Relaxed structures: AgP2

Biaxial strain was applied to AgP2 in the (100) plane. Positive strain is tensile. The atoms and the rest of the lattice relaxed, so that the only stress is the imposed one.

AgP2 (P21/c), -1% biaxial strain in the (100) plane, relaxed in r2SCAN:
{"group": "P2_1/c", "cell": {"a": 6.262, "b": 5.034, "c": 7.765, "beta": 113.5}, "sites": [["Ag", "4e", 0.1379, 0.551, 0.8984], ["P", "4e", 0.2767, 0.2295, 0.1987], ["P", "4e", 0.412, 0.5962, 0.5834]]}

AgP2 (P21/c), -1% biaxial strain in the (100) plane, relaxed in PBEsol:
{"group": "P2_1/c", "cell": {"a": 6.193, "b": 4.969, "c": 7.682, "beta": 113.74}, "sites": [["Ag", "4e", 0.1363, 0.5479, 0.8963], ["P", "4e", 0.2725, 0.2325, 0.1962], ["P", "4e", 0.4091, 0.6, 0.581]]}

AgP2 (P21/c), +1% biaxial strain in the (100) plane, relaxed in r2SCAN:
{"group": "P2_1/c", "cell": {"a": 6.161, "b": 5.135, "c": 7.922, "beta": 113.21}, "sites": [["Ag", "4e", 0.1461, 0.5476, 0.9047], ["P", "4e", 0.2754, 0.2301, 0.2011], ["P", "4e", 0.4108, 0.5921, 0.5852]]}

AgP2 (P21/c), +1% biaxial strain in the (100) plane, relaxed in PBEsol:
{"group": "P2_1/c", "cell": {"a": 6.09, "b": 5.07, "c": 7.837, "beta": 113.46}, "sites": [["Ag", "4e", 0.1454, 0.5445, 0.9036], ["P", "4e", 0.2706, 0.2325, 0.1987], ["P", "4e", 0.4081, 0.5958, 0.5829]]}

AgP2 (P21/c), +2% biaxial strain in the (100) plane, relaxed in r2SCAN:
{"group": "P2_1/c", "cell": {"a": 6.114, "b": 5.186, "c": 8.0, "beta": 113.11}, "sites": [["Ag", "4e", 0.1497, 0.5458, 0.9073], ["P", "4e", 0.2748, 0.2303, 0.2021], ["P", "4e", 0.4102, 0.5903, 0.5859]]}

AgP2 (P21/c), +2% biaxial strain in the (100) plane, relaxed in PBEsol:
{"group": "P2_1/c", "cell": {"a": 6.038, "b": 5.12, "c": 7.914, "beta": 113.32}, "sites": [["Ag", "4e", 0.1494, 0.5431, 0.9066], ["P", "4e", 0.2697, 0.2326, 0.1998], ["P", "4e", 0.4075, 0.594, 0.5838]]}

AgP2 (P21/c), +2% biaxial strain in the (100) plane, other dimensions held, relaxed in r2SCAN:
{"group": "P2_1/c", "cell": {"a": 6.231, "b": 5.186, "c": 8.0, "beta": 113.78}, "sites": [["Ag", "4e", 0.1497, 0.543, 0.9084], ["P", "4e", 0.2763, 0.2278, 0.201], ["P", "4e", 0.4116, 0.5915, 0.5851]]}

AgP2 (P21/c), +2% biaxial strain in the (100) plane, other dimensions held, relaxed in PBEsol:
{"group": "P2_1/c", "cell": {"a": 6.161, "b": 5.12, "c": 7.914, "beta": 114.02}, "sites": [["Ag", "4e", 0.1481, 0.5413, 0.907], ["P", "4e", 0.2711, 0.2296, 0.199], ["P", "4e", 0.4091, 0.5953, 0.5828]]}
